Relaxed structures: Ga2Al2AsSb3

One point defect at a time was put into Ga2Al2AsSb3: Ga vacancy (next to 4 Sb); Sb vacancy (site 3 of 3). The perfect cell has 32 atoms. Its lattice was held, and the atoms relaxed.

Ga2Al2AsSb3 (R3m), relaxed in PBEsol:
{"group": "R3m", "cell": {"a": 4.255, "c": 41.711}, "sites": [["Al", "3a", 0, 0, 0.2489], ["Al", "3a", 0, 0, 0.7537], ["As", "3a", 0, 0, 0.4372], ["Ga", "3a", 0, 0, 0.0012], ["Ga", "3a", 0, 0, 0.4963], ["Sb", "3a", 0, 0, 0.1851], ["Sb", "3a", 0, 0, 0.6898], ["Sb", "3a", 0, 0, 0.9379]]}

A neutral Ga vacancy (next to 4 Sb) in Ga2Al2AsSb3 (R3m), 32-atom cell, relaxed in PBEsol:
{"group": "R3m", "cell": {"a": 8.51, "c": 41.711}, "sites": [["Al", "3a", 0, 0, 0.2472], ["Al", "3a", 0, 0, 0.7504], ["Al", "9b", 0.0154, 0.5077, 0.7496], ["Al", "9b", 0.1674, 0.3347, 0.5818], ["As", "3a", 0, 0, 0.564], ["As", "9b", 0.0003, 0.5001, 0.5634], ["Ga", "3a", 0, 0, 0.5043], ["Ga", "9b", 0.1668, 0.3336, 0.8377], ["Ga", "9b", 0.1711, 0.3422, 0.3311], ["Sb", "3a", 0, 0, 0.0524], ["Sb", "3a", 0, 0, 0.3113], ["Sb", "3a", 0, 0, 0.8146], ["Sb", "9b", 0.0012, 0.5006, 0.8141], ["Sb", "9b", 0.0031, 0.5015, 0.0616], ["Sb", "9b", 0.1858, 0.3716, 0.6463]]}

A neutral Sb vacancy (site 3 of 3) in Ga2Al2AsSb3 (R3m), 32-atom cell, relaxed in PBEsol:
31
Lattice="4.2548 7.3695 0 4.2548 -7.3695 0 0 -4.913 -13.9037" pbc="T T T"
Ga 8.203 -4.814 -13.271
Sb 4.358 -4.937 -11.371
Sb 2.073 -1.174 -11.382
Sb 6.374 -1.321 -11.342
Al 6.819 -3.957 -10.793
Al 4.182 -7.373 -10.371
Al 4.257 -0.003 -10.423
Al 2.45 -3.518 -10.275
Sb 6.477 -3.739 -7.974
Sb 4.282 -7.373 -7.714
Sb 2.149 -3.687 -7.668
Sb 4.268 -0.001 -7.748
Ga 4.367 -2.496 -6.838
Ga 6.402 1.199 -6.791
Ga 2.15 1.261 -6.811
Ga 4.222 4.901 -6.814
As 4.231 -2.444 -4.281
As 2.096 1.247 -4.333
As 6.35 1.237 -4.322
As 4.213 4.915 -4.335
Al 4.22 -4.922 -3.573
Al 6.366 -1.208 -3.573
Al 4.218 2.466 -3.602
Al 2.049 -1.195 -3.548
Sb 4.15 -4.985 -0.874
Sb 6.328 -1.168 -0.88
Sb 4.224 2.472 -0.937
Sb 1.797 -1.069 -0.808
Ga 6.295 -3.68 -0.146
Ga 2.09 -3.569 -0.082
Ga 4.094 -0.029 -0.114
